Computed properties of Y2InSc3O6 (C2/m)

Y2InSc3O6 was derived from YScO2 (R-3m) by replacing 33.3% of the Y by In in an ordered pattern.

Method
The DFT code relaxed the cell in r2SCAN, with the DFT code's soft PAW datasets, plane waves to 500 eV, Gaussian smearing of 0.1 eV. A copy was also relaxed with the hybrid HSE06 and PBEsol.

Computing times, on virtual CPUs of a shared AMD EPYC server
Method | k-points | One run
r2SCAN | 7×7×6 | 1.7 min on 1 CPU
PBEsol | 7×7×6 | 74 s on 1 CPU
r2SCAN+D3(BJ) | 7×7×6 | 68 s on 1 CPU
HSE06 | 7×7×6 | 89 s on 8 CPUs
HISS | 7×7×6 | 62 s on 8 CPUs
One run is the wall time to compute the 12-atom cell from scratch, at fixed geometry with those k-points, plus any analysis of its bands, orbitals and charges, which differs between methods.

HSE06 tends to make a metal's bands too wide and its moments too large, so a GGA is often nearer to measurement. The density of states is a broadened average over interpolated bands, and can be 20% or more from the value at the Fermi level itself.

Structure
The crystal is monoclinic (C2/m). Its primitive cell in POSCAR format:
Y2InSc3O6
1.0
-5.249 -3.0284 0.0004
-5.2508 3.0315 0.0008
1.7509 -1.0109 -6.1226
O Sc In Y
6 3 1 2
Direct
0.3236 0.9435 0.8306
0.6764 0.2671 0.8306
0 0.6202 0.8306
0 0.3798 0.1694
0.3236 0.7329 0.1694
0.6764 0.0565 0.1694
0 0.5 0.5
0.3275 0.8363 0.5
0.6725 0.1637 0.5
0 0 0
0.3334 0.3333 0
0.6666 0.6667 0

Properties
Formation energy (eV/atom): r2SCAN gives −2.718, HSE06 gives −2.592, PBEsol gives −2.546
Volume per atom (Å³): r2SCAN gives 16.23, HSE06 gives 16.18, PBEsol gives 15.98
Bulk modulus (GPa): PBEsol gives 122
Density of states within 0.4 eV of E_F (states/eV per atom): r2SCAN gives 0.32, HSE06 gives 0.26, PBEsol gives 0.35

It has no band gap in r2SCAN, and the states at the Fermi level are mainly Sc d. It has none in HSE06 or HISS either.

Stability
At 0 K, r2SCAN finds no imaginary vibration at the zone centre, though the machine-learned potential MACE-MPA-0 finds it unstable, with imaginary vibration at the zone centre (down to 53i cm⁻¹). Its r2SCAN energy of mixing from YScO2 and InScO2 in the R-3m structure is +23 meV/atom.